Hexagonal Ti6Se5O from first principles

This crystal was modelled from TiS (P-6m2) by replacing S by O, then replacing 83.3% of the O by Se in an ordered pattern.

How was it computed?
r2SCAN: meta-GGA DFT (our DFT code), gave the structure
HSE06: hybrid DFT (our DFT code), relaxed for itself
PBEsol: plane-wave DFT (our DFT code), relaxed for itself
MACE-MPA-0: machine-learned potential, relaxed for itself

Computing times, on virtual CPUs of a shared AMD EPYC server
Method | k-points | One run
r2SCAN (our DFT code) | 7×7×5 | 50 s on 1 CPU
PBEsol (our DFT code) | 7×7×5 | 41 s on 1 CPU
LAK (VASP) | 7×7×5 | not given
HSE06 (our DFT code) | 7×7×5 | 94 s on 8 CPUs
MACE-MPA-0 | n/a | under 1 s on 1 CPU
PBEsol+DMFT (w2dynamics) | 6×6×6 | not given
One run is the wall time to compute the 12-atom cell from scratch, at fixed geometry with those k-points, plus any analysis of its bands, orbitals and charges, which differs between methods. DMFT's k-points and times are for primitive cells, which can have fewer atoms, and one run covers its bands and all the iterations of its loop.

HSE06 tends to make a metal's bands too wide and its moments too large, so a GGA is often nearer to measurement. The density of states is a broadened average over interpolated bands, and can be 20% or more from the value at the Fermi level itself.

Where are the atoms?
The crystal is hexagonal, P-62m (No. 189), with a = 5.784 Å, c = 6.596 Å. Its sites are Se 2d (1/3, 2/3, 1/2), 2c (1/3, 2/3, 0), 1b (0, 0, 1/2); O 1a (0, 0, 0); Ti 6i (0, 0.6887, 0.238).

What is known of its stability?
At 0 K, r2SCAN finds it unstable, with imaginary vibration at the zone centre (down to 116i cm⁻¹).

What does the calculation predict?
Formation energy (eV/atom): r2SCAN gives −1.352, HSE06 gives −1.322, PBEsol gives −1.317, MACE-MPA-0 gives −1.149
Volume per atom (Å³): r2SCAN gives 15.92, HSE06 gives 15.57, PBEsol gives 15.41, MACE-MPA-0 gives 16.21
Bulk modulus (GPa): HSE06 gives 141, PBEsol gives 139
Density of states within 0.4 eV of E_F (states/eV per atom): r2SCAN gives 0.29, HSE06 gives 0.14, PBEsol gives 0.34
Shear modulus (GPa): HSE06 gives 87, PBEsol gives 87
Debye temperature from elasticity (K): HSE06 gives 495, PBEsol gives 494

It has no band gap in r2SCAN, and the states at the Fermi level are mainly Ti d. It has none in HSE06 either. Dynamical mean-field theory (PBEsol+DMFT in w2dynamics; U = 4.6 eV and J = 0.57 eV on Ti d; a static U of 8 eV on O p and 3 eV on Se p) describes the paramagnet at 600 K. Such results depend on U and J, and some true Mott insulators stay metals. The paramagnet is a Fermi liquid. It has a mass enhancement of 1.3 and no large unscreened d moment.